Computed properties of ScNi2Ag (P4/mmm)

The starting structure is a calculated one from the Alexandria database (agm003841135).

r2SCAN: meta-GGA DFT (our DFT code), gave the structure
PBEsol: plane-wave DFT (our DFT code), relaxed for itself
SevenNet-l3i5: machine-learned potential, relaxed for itself
HSE06: hybrid DFT (our DFT code), relaxed for itself

Computing times, on virtual CPUs of a shared AMD EPYC server
Method | k-points | One run
r2SCAN (our DFT code) | 9×9×10 | 37 s on 1 CPU
r2SCAN (VASP) | 9×9×10 | not given
PBEsol (our DFT code) | 9×9×10 | 26 s on 1 CPU
v2-sregTM (VASP) | 9×9×10 | not given
r2SCAN+rVV10 (our DFT code) | 9×9×10 | 22 s on 1 CPU
HSE06 (our DFT code) | 9×9×10 | 88 s on 6 CPUs
sX-LDA (VASP) | 8×8×10 | not given
SevenNet-l3i5 | n/a | under 1 s on 1 CPU
One run is the wall time to compute the 4-atom cell from scratch, at fixed geometry with those k-points, plus any analysis of its bands, orbitals and charges, which differs between methods. sX-LDA (VASP) takes its exact exchange from every second k-point along each axis.

The properties listed below are for a state with no moment on Ni. HSE06 tends to make a metal's bands too wide and its moments too large, so a GGA is often nearer to measurement. The density of states is a broadened average over interpolated bands, and can be 20% or more from the value at the Fermi level itself.

Formation energy (eV/atom): r2SCAN gives −0.237, PBEsol gives −0.297, SevenNet-l3i5 gives −0.259, HSE06 gives −0.261
Bulk modulus (GPa): PBEsol gives 147, SevenNet-l3i5 gives 131, HSE06 gives 133
Density of states within 0.4 eV of E_F (states/eV per atom): r2SCAN gives 0.42, PBEsol gives 0.42, HSE06 gives 0.32
Shear modulus (GPa): PBEsol gives 64, SevenNet-l3i5 gives 46, HSE06 gives 57

At 0 K, PBEsol finds no imaginary vibration at the zone centre, though SevenNet-l3i5 finds it unstable, with imaginary vibration in a supercell of 32 atoms (down to 53i cm⁻¹).

data_ScNi2Ag
_symmetry_space_group_name_H-M 'P4/mmm'
_symmetry_Int_Tables_number 123
_cell_length_a 3.972
_cell_length_b 3.972
_cell_length_c 3.577
_cell_angle_alpha 90
_cell_angle_beta 90
_cell_angle_gamma 90
loop_
_atom_site_label
_atom_site_fract_x
_atom_site_fract_y
_atom_site_fract_z
Sc1 0 0 0
Ni1 0 0.5 0.5
Ag1 0.5 0.5 0